Tetragonal LaRuIrB2 from first principles

LaRuIrB2 was modelled from LaRuCoB2 (I-4m2) by replacing Co by Ir.

How was it computed?
We optimised the atoms and lattice with plane-wave r2SCAN in our DFT code, keeping the symmetry. For comparison we relaxed it with the hybrid HSE06 (our DFT code).

Computing times, on virtual CPUs of a shared AMD EPYC server
Method | k-points | One run
r2SCAN (our DFT code) | 10×10×10 | 62 s on 1 CPU
mBEEF (VASP) | 10×10×10 | not given
r2SCAN+rVV10 (VASP) | 10×10×10 | not given
HSE06 (our DFT code) | 8×8×8 | 64 s on 4 CPUs
HSE12s (our DFT code) | 8×8×8 | 69 s on 4 CPUs
PBEsol+DMFT (w2dynamics) | 12×12×12 | not given
One run is the wall time to compute the 5-atom cell from scratch, at fixed geometry with those k-points, plus any analysis of its bands, orbitals and charges, which differs between methods. DMFT's k-points and times are for primitive cells, which can have fewer atoms, and one run covers its bands and all the iterations of its loop.

The plasma energy is the unscreened one, from the bands' slopes on the Fermi surface, which was sampled on a fine grid of its own, and not on the k-mesh. It is not the plasmon's energy, which is shifted by transitions between bands. Among metals that have been measured, Drude fits to optical data mostly come within 10% of such values for simple and noble metals. They are up to about 40% lower for transition metals and their compounds, and lower still for strongly correlated ones. The mean over directions is a root mean square. Spin-orbit coupling can matter with Ir: in tests on metals with 5d elements, it lowered the plasma energy by 5% typically and 17% at most. The resistivity is only the part that phonons cause in a perfect, ordered crystal, by the Boltzmann equation with harmonic phonons and no thermal expansion. In tests, half of 74 compounds measured 1.1 to 2 times r2SCAN's value, or 1.2 to 2.1 times PBEsol's, in part from their defects. A quarter measured more, carbides often several times as much, and a few about a third less than was computed. Spin-orbit coupling is left out, and can matter with Ir: in tests with Ta, W, Re, Ir and Pt, leaving it out put the resistivity 4 to 36% low. The mean over directions is the inverse of the mean conductivity, and is near a polycrystal's value. HSE06 tends to make a metal's bands too wide and its moments too large, so a GGA is often nearer to measurement.

Where are the atoms?
The crystal is tetragonal (I-4m2). Its primitive cell in extended XYZ format, in Å:
5
Lattice="0 -3.948 0 -3.948 0 0 1.974 -1.974 -5.0709" pbc="T T T"
B -1.974 -1.974 -1.759
B 0 -3.948 -3.312
Ir 0 -1.974 -2.535
Ru -1.974 -3.948 -2.535
La 0 0 0

What does the calculation predict?
Property | r2SCAN | HSE06
Formation energy (eV/atom) | −0.686 | −0.749
Volume per atom (Å³) | 15.81 | 15.68
Resistivity from phonons at 300 K (mean over directions), in μΩ cm | 27.0 | n/a
Drude plasma energy (mean over directions), in eV | 2.94 | n/a

It has no band gap in r2SCAN. It has none in HSE06 or HSE12s either. Dynamical mean-field theory (PBEsol+DMFT in w2dynamics; U = 4.7 eV and J = 0.62 eV on Ru d; no 4f states) describes the paramagnet at 600 K. Such results depend on U and J. The paramagnet is a Fermi liquid. It has a mass enhancement of 1.0 and no large unscreened d moment.

What is known of its stability?
At 0 K, r2SCAN finds no imaginary vibration in a supercell of 320 atoms.